Computed properties of Hf4GaAlC2 (P-6m2)

Hf4GaAlC2 was derived from Ti4GaAlC2 (P-6m2; itself made from Ti2AlC by substitution) by replacing Ti by Hf.

VASP relaxed the cell in PBEsol, with PBE PAW potentials (C, Al, Ga_d, Hf_pv), a 520 eV cutoff, Gaussian smearing of 0.1 eV. A copy was also relaxed with the machine-learned potential SevenNet-0.

Computing times, on virtual CPUs of a shared server
Method | k-points | One run
PBEsol (VASP) | 13×13×3 | 2.8 min on 1 CPU
SevenNet-0 | n/a | under 1 s on 1 CPU
One run is the wall time to compute the 8-atom cell from scratch, at fixed geometry with those k-points, plus any analysis of its bands, orbitals and charges, which differs between methods.

The density of states is a broadened average over interpolated bands, and can be 20% or more from the value at the Fermi level itself. The formation energy's elemental references include diamond-cubic C.

The crystal is hexagonal (P-6m2). Its primitive cell in extended XYZ format, in Å:
8
Lattice="3.2468 0 0 -1.6234 2.8118 0 0 0 14.0947" pbc="T T T"
C 1.623 0.937 10.62
C 1.623 0.937 3.474
Al 0 0 7.047
Hf 0 0 11.853
Hf 0 1.875 4.717
Hf 0 1.875 9.378
Hf 0 0 2.241
Ga 0 1.875 0

At 0 K, SevenNet-0 finds no imaginary vibration in a supercell of 32 atoms.

Formation energy (eV/atom): PBEsol gives −0.789, SevenNet-0 gives −0.755
Volume per atom (Å³): PBEsol gives 16.08, SevenNet-0 gives 16.78
Bulk modulus (GPa): SevenNet-0 gives 128
Density of states at E_F (states/eV per atom): PBEsol gives 0.30

It has no band gap in PBEsol, and the states at the Fermi level are mainly Hf d.